Relaxed structures: ZnSiAs2

In ZnSiAs2, every Zn atom was replaced by Be, Mg or Cd. Each began in the structure of ZnSiAs2, and the atoms and the lattice relaxed within its symmetry.

ZnSiAs2 (I-42d), relaxed in PBE (VASP):
{"group": "I-42d", "cell": {"a": 5.675, "c": 11.058}, "sites": [["As", "8d", 0.2371, 0.25, 0.625], ["Si", "4b", 0, 0, 0.5], ["Zn", "4a", 0, 0, 0]]}

ZnSiAs2 (I-42d), relaxed in MS2 (GPAW):
{"group": "I-42d", "cell": {"a": 5.592, "c": 10.922}, "sites": [["As", "8d", 0.2382, 0.25, 0.625], ["Si", "4b", 0, 0, 0.5], ["Zn", "4a", 0, 0, 0]]}

BeSiAs2 (I-42d), relaxed in MS2 (GPAW):
{"group": "I-42d", "cell": {"a": 5.329, "c": 10.641}, "sites": [["As", "8d", 0.2321, 0.25, 0.125], ["Be", "4a", 0, 0, 0], ["Si", "4b", 0, 0, 0.5]]}

MgSiAs2 (I-42d), relaxed in MS2 (GPAW):
{"group": "I-42d", "cell": {"a": 5.915, "c": 10.719}, "sites": [["As", "8d", 0.2131, 0.25, 0.625], ["Mg", "4a", 0, 0, 0], ["Si", "4b", 0, 0, 0.5]]}

CdSiAs2 (I-42d), relaxed in PBE (VASP):
{"group": "I-42d", "cell": {"a": 5.978, "c": 11.098}, "sites": [["As", "8d", 0.2104, 0.25, 0.625], ["Cd", "4a", 0, 0, 0], ["Si", "4b", 0, 0, 0.5]]}

CdSiAs2 (I-42d), relaxed in MS2 (GPAW):
{"group": "I-42d", "cell": {"a": 5.887, "c": 10.951}, "sites": [["As", "8d", 0.2114, 0.25, 0.625], ["Cd", "4a", 0, 0, 0], ["Si", "4b", 0, 0, 0.5]]}

CdSiAs2 (I-42d), held on the lattice of ZnSiAs2, relaxed in PBE (VASP):
{"group": "I-42d", "cell": {"a": 5.675, "c": 11.058}, "sites": [["As", "8d", 0.2125, 0.25, 0.625], ["Cd", "4a", 0, 0, 0], ["Si", "4b", 0, 0, 0.5]]}

CdSiAs2 (I-42d), held on the lattice of ZnSiAs2, relaxed in MS2 (GPAW):
{"group": "I-42d", "cell": {"a": 5.592, "c": 10.922}, "sites": [["As", "8d", 0.2141, 0.25, 0.625], ["Cd", "4a", 0, 0, 0], ["Si", "4b", 0, 0, 0.5]]}
